Computed properties of Y2CdP2Br2 (R3m)

The starting structure is that of Y2CdS4 (Fd-3m), with S replaced by equal parts of P and Br in one ordered arrangement.

The geometry is from r2SCAN (VASP, 450 eV cutoff) under symmetry constraints. Values from PBE (VASP) and the machine-learned potential SevenNet-0 follow a separate relaxation.

Computing times, on virtual CPUs of a shared server
Method | k-points | One run
r2SCAN (VASP) | 4×4×4 | not given
r2SCAN (GPAW) | 4×4×4 | 12 min on 8 CPUs
PBE (VASP) | 4×4×4 | not given
SCAN (GPAW) | 4×4×4 | 18 min on 8 CPUs
HSE06 (VASP) | 2×2×2 | not given
SevenNet-0 | n/a | under 1 s on 1 CPU
One run is the wall time to compute the 14-atom cell from scratch, at fixed geometry with those k-points, plus any analysis of its bands, orbitals and charges, which differs between methods.

The formation energy's elemental references include the Br2 molecule and orthorhombic P.

data_Y2CdP2Br2
_symmetry_space_group_name_H-M 'R3m'
_symmetry_Int_Tables_number 160
_cell_length_a 8.246
_cell_length_b 8.246
_cell_length_c 20.991
_cell_angle_alpha 90
_cell_angle_beta 90
_cell_angle_gamma 120
loop_
_atom_site_label
_atom_site_fract_x
_atom_site_fract_y
_atom_site_fract_z
P1 0 0 0.8596
P2 0.1778 0.3556 0.2113
Br1 0.3422 0.1711 0.0464
Br2 0 0 0.3837
Y1 0.0128 0.5064 0.1419
Y2 0 0 0.6176
Cd1 0 0 0.216
Cd2 0 0 0.9741

Y has 3 Br at 2.99 to 3.13 and 3 P at 2.69 to 2.70 Å.

At 0 K, local-orbital PBEsol in the program CP2K finds no imaginary vibration at the zone centre, though SevenNet-0 finds a vibration that is very soft or unstable.

Property | r2SCAN | PBE | SevenNet-0
Formation energy (eV/atom) | −1.383 | −1.175 | −1.220